Relaxed structures: WZnAl2

In WZnAl2, every W atom was replaced by V, Cr, Mo or Ta. Each began in the structure of WZnAl2, and the atoms and the lattice relaxed within its symmetry.

WZnAl2 (I-4m2), relaxed in optB86b-vdW (VASP):
{"group": "I-4m2", "cell": {"a": 3.713, "c": 8.5}, "sites": [["Al", "2b", 0, 0, 0.5], ["Al", "2c", 0, 0.5, 0.25], ["W", "2a", 0, 0, 0], ["Zn", "2d", 0, 0.5, 0.75]]}

WZnAl2 (I-4m2), relaxed in optPBE-vdW (VASP):
{"group": "I-4m2", "cell": {"a": 3.738, "c": 8.569}, "sites": [["Al", "2b", 0, 0, 0.5], ["Al", "2c", 0, 0.5, 0.25], ["W", "2a", 0, 0, 0], ["Zn", "2d", 0, 0.5, 0.75]]}

WZnAl2 (I-4m2), relaxed in LAK (VASP):
{"group": "I-4m2", "cell": {"a": 3.728, "c": 8.499}, "sites": [["Al", "2b", 0, 0, 0.5], ["Al", "2c", 0, 0.5, 0.25], ["W", "2a", 0, 0, 0], ["Zn", "2d", 0, 0.5, 0.75]]}

WZnAl2 (I-4m2), relaxed in WC (SIESTA):
{"group": "I-4m2", "cell": {"a": 3.702, "c": 8.443}, "sites": [["Al", "2b", 0, 0, 0.5], ["Al", "2c", 0, 0.5, 0.25], ["W", "2a", 0, 0, 0], ["Zn", "2d", 0, 0.5, 0.75]]}

VZnAl2 (I-4m2), relaxed in optPBE-vdW (VASP):
{"group": "I-4m2", "cell": {"a": 3.704, "c": 8.549}, "sites": [["Al", "2b", 0, 0, 0.5], ["Al", "2c", 0, 0.5, 0.25], ["V", "2a", 0, 0, 0], ["Zn", "2d", 0, 0.5, 0.75]]}

VZnAl2 (I-4m2), relaxed in LAK (VASP):
{"group": "I-4m2", "cell": {"a": 3.695, "c": 8.505}, "sites": [["Al", "2b", 0, 0, 0.5], ["Al", "2c", 0, 0.5, 0.25], ["V", "2a", 0, 0, 0], ["Zn", "2d", 0, 0.5, 0.75]]}

VZnAl2 (I-4m2), relaxed in HSE06 (our DFT code):
{"group": "I-4m2", "cell": {"a": 3.656, "c": 8.54}, "sites": [["Al", "2b", 0, 0, 0.5], ["Al", "2c", 0, 0.5, 0.25], ["V", "2a", 0, 0, 0], ["Zn", "2d", 0, 0.5, 0.75]]}

VZnAl2 (I-4m2), relaxed in HISS (our DFT code):
{"group": "I-4m2", "cell": {"a": 3.632, "c": 8.547}, "sites": [["Al", "2b", 0, 0, 0.5], ["Al", "2c", 0, 0.5, 0.25], ["V", "2a", 0, 0, 0], ["Zn", "2d", 0, 0.5, 0.75]]}

VZnAl2 (I-4m2), relaxed in WC (SIESTA):
{"group": "I-4m2", "cell": {"a": 3.669, "c": 8.385}, "sites": [["Al", "2b", 0, 0, 0.5], ["Al", "2c", 0, 0.5, 0.25], ["V", "2a", 0, 0, 0], ["Zn", "2d", 0, 0.5, 0.75]]}

CrZnAl2 (I-4m2), relaxed in PBEsol (our DFT code):
{"group": "I-4m2", "cell": {"a": 3.606, "c": 8.2}, "sites": [["Al", "2b", 0, 0, 0.5], ["Al", "2c", 0, 0.5, 0.25], ["Cr", "2a", 0, 0, 0], ["Zn", "2d", 0, 0.5, 0.75]]}

CrZnAl2 (I-4m2), relaxed in optPBE-vdW (VASP):
{"group": "I-4m2", "cell": {"a": 3.653, "c": 8.322}, "sites": [["Al", "2b", 0, 0, 0.5], ["Al", "2c", 0, 0.5, 0.25], ["Cr", "2a", 0, 0, 0], ["Zn", "2d", 0, 0.5, 0.75]]}

CrZnAl2 (I-4m2), relaxed in LAK (VASP) (doubtful: a missing or small moment may come from starting with too little spin, or none):
{"group": "I-4m2", "cell": {"a": 3.649, "c": 8.257}, "sites": [["Al", "2b", 0, 0, 0.5], ["Al", "2c", 0, 0.5, 0.25], ["Cr", "2a", 0, 0, 0], ["Zn", "2d", 0, 0.5, 0.75]]}

CrZnAl2 (I-4m2), relaxed in HSE06 (our DFT code) (doubtful: a missing or small moment may come from starting with too little spin, or none):
{"group": "I-4m2", "cell": {"a": 3.611, "c": 8.247}, "sites": [["Al", "2b", 0, 0, 0.5], ["Al", "2c", 0, 0.5, 0.25], ["Cr", "2a", 0, 0, 0], ["Zn", "2d", 0, 0.5, 0.75]]}

CrZnAl2 (I-4m2), relaxed in HISS (our DFT code) (doubtful: a missing or small moment may come from starting with too little spin, or none):
{"group": "I-4m2", "cell": {"a": 3.601, "c": 8.192}, "sites": [["Al", "2b", 0, 0, 0.5], ["Al", "2c", 0, 0.5, 0.25], ["Cr", "2a", 0, 0, 0], ["Zn", "2d", 0, 0.5, 0.75]]}

CrZnAl2 (I-4m2), relaxed in WC (SIESTA):
{"group": "I-4m2", "cell": {"a": 3.615, "c": 8.188}, "sites": [["Al", "2b", 0, 0, 0.5], ["Al", "2c", 0, 0.5, 0.25], ["Cr", "2a", 0, 0, 0], ["Zn", "2d", 0, 0.5, 0.75]]}

MoZnAl2 (I-4m2), relaxed in optPBE-vdW (VASP):
{"group": "I-4m2", "cell": {"a": 3.723, "c": 8.63}, "sites": [["Al", "2b", 0, 0, 0.5], ["Al", "2c", 0, 0.5, 0.25], ["Mo", "2a", 0, 0, 0], ["Zn", "2d", 0, 0.5, 0.75]]}

MoZnAl2 (I-4m2), relaxed in LAK (VASP):
{"group": "I-4m2", "cell": {"a": 3.723, "c": 8.585}, "sites": [["Al", "2b", 0, 0, 0.5], ["Al", "2c", 0, 0.5, 0.25], ["Mo", "2a", 0, 0, 0], ["Zn", "2d", 0, 0.5, 0.75]]}

MoZnAl2 (I-4m2), relaxed in HSE06 (our DFT code):
{"group": "I-4m2", "cell": {"a": 3.688, "c": 8.547}, "sites": [["Al", "2b", 0, 0, 0.5], ["Al", "2c", 0, 0.5, 0.25], ["Mo", "2a", 0, 0, 0], ["Zn", "2d", 0, 0.5, 0.75]]}

MoZnAl2 (I-4m2), relaxed in HISS (our DFT code):
{"group": "I-4m2", "cell": {"a": 3.675, "c": 8.51}, "sites": [["Al", "2b", 0, 0, 0.5], ["Al", "2c", 0, 0.5, 0.25], ["Mo", "2a", 0, 0, 0], ["Zn", "2d", 0, 0.5, 0.75]]}

MoZnAl2 (I-4m2), relaxed in WC (SIESTA):
{"group": "I-4m2", "cell": {"a": 3.686, "c": 8.492}, "sites": [["Al", "2b", 0, 0, 0.5], ["Al", "2c", 0, 0.5, 0.25], ["Mo", "2a", 0, 0, 0], ["Zn", "2d", 0, 0.5, 0.75]]}

TaZnAl2 (I-4m2), relaxed in optB86b-vdW (VASP):
{"group": "I-4m2", "cell": {"a": 3.776, "c": 8.763}, "sites": [["Al", "2b", 0, 0, 0.5], ["Al", "2c", 0, 0.5, 0.25], ["Ta", "2a", 0, 0, 0], ["Zn", "2d", 0, 0.5, 0.75]]}

TaZnAl2 (I-4m2), relaxed in optPBE-vdW (VASP):
{"group": "I-4m2", "cell": {"a": 3.802, "c": 8.842}, "sites": [["Al", "2b", 0, 0, 0.5], ["Al", "2c", 0, 0.5, 0.25], ["Ta", "2a", 0, 0, 0], ["Zn", "2d", 0, 0.5, 0.75]]}

TaZnAl2 (I-4m2), relaxed in LAK (VASP):
{"group": "I-4m2", "cell": {"a": 3.8, "c": 8.809}, "sites": [["Al", "2b", 0, 0, 0.5], ["Al", "2c", 0, 0.5, 0.25], ["Ta", "2a", 0, 0, 0], ["Zn", "2d", 0, 0.5, 0.75]]}

TaZnAl2 (I-4m2), relaxed in HISS (our DFT code):
{"group": "I-4m2", "cell": {"a": 3.758, "c": 8.775}, "sites": [["Al", "2b", 0, 0, 0.5], ["Al", "2c", 0, 0.5, 0.25], ["Ta", "2a", 0, 0, 0], ["Zn", "2d", 0, 0.5, 0.75]]}

CrZnAl2 (I-4m2), held on the lattice of WZnAl2, spin-polarized, relaxed in r2SCAN (our DFT code):
{"group": "I-4m2", "cell": {"a": 3.703, "c": 8.457}, "sites": [["Al", "2b", 0, 0, 0.5], ["Al", "2c", 0, 0.5, 0.25], ["Cr", "2a", 0, 0, 0], ["Zn", "2d", 0, 0.5, 0.75]]}

CrZnAl2 (I-4m2), held on the lattice of WZnAl2, spin-polarized, relaxed in PBEsol (our DFT code):
{"group": "I-4m2", "cell": {"a": 3.694, "c": 8.446}, "sites": [["Al", "2b", 0, 0, 0.5], ["Al", "2c", 0, 0.5, 0.25], ["Cr", "2a", 0, 0, 0], ["Zn", "2d", 0, 0.5, 0.75]]}

CrZnAl2 (I-4m2), held on the lattice of WZnAl2, spin-polarized, relaxed in optPBE-vdW (VASP) (doubtful):
{"group": "I-4m2", "cell": {"a": 3.738, "c": 8.569}, "sites": [["Al", "2b", 0, 0, 0.5], ["Al", "2c", 0, 0.5, 0.25], ["Cr", "2a", 0, 0, 0], ["Zn", "2d", 0, 0.5, 0.75]]}

CrZnAl2 (I-4m2), held on the lattice of WZnAl2, spin-polarized, relaxed in LAK (VASP):
{"group": "I-4m2", "cell": {"a": 3.728, "c": 8.499}, "sites": [["Al", "2b", 0, 0, 0.5], ["Al", "2c", 0, 0.5, 0.25], ["Cr", "2a", 0, 0, 0], ["Zn", "2d", 0, 0.5, 0.75]]}

CrZnAl2 (I-4m2), held on the lattice of WZnAl2, spin-polarized, relaxed in HSE06 (our DFT code):
{"group": "I-4m2", "cell": {"a": 3.705, "c": 8.5}, "sites": [["Al", "2b", 0, 0, 0.5], ["Al", "2c", 0, 0.5, 0.25], ["Cr", "2a", 0, 0, 0], ["Zn", "2d", 0, 0.5, 0.75]]}

CrZnAl2 (I-4m2), held on the lattice of WZnAl2, spin-polarized, relaxed in HISS (our DFT code):
{"group": "I-4m2", "cell": {"a": 3.692, "c": 8.464}, "sites": [["Al", "2b", 0, 0, 0.5], ["Al", "2c", 0, 0.5, 0.25], ["Cr", "2a", 0, 0, 0], ["Zn", "2d", 0, 0.5, 0.75]]}

CrZnAl2 (I-4m2), held on the lattice of WZnAl2, spin-polarized, relaxed in WC (SIESTA):
{"group": "I-4m2", "cell": {"a": 3.702, "c": 8.443}, "sites": [["Al", "2b", 0, 0, 0.5], ["Al", "2c", 0, 0.5, 0.25], ["Cr", "2a", 0, 0, 0], ["Zn", "2d", 0, 0.5, 0.75]]}
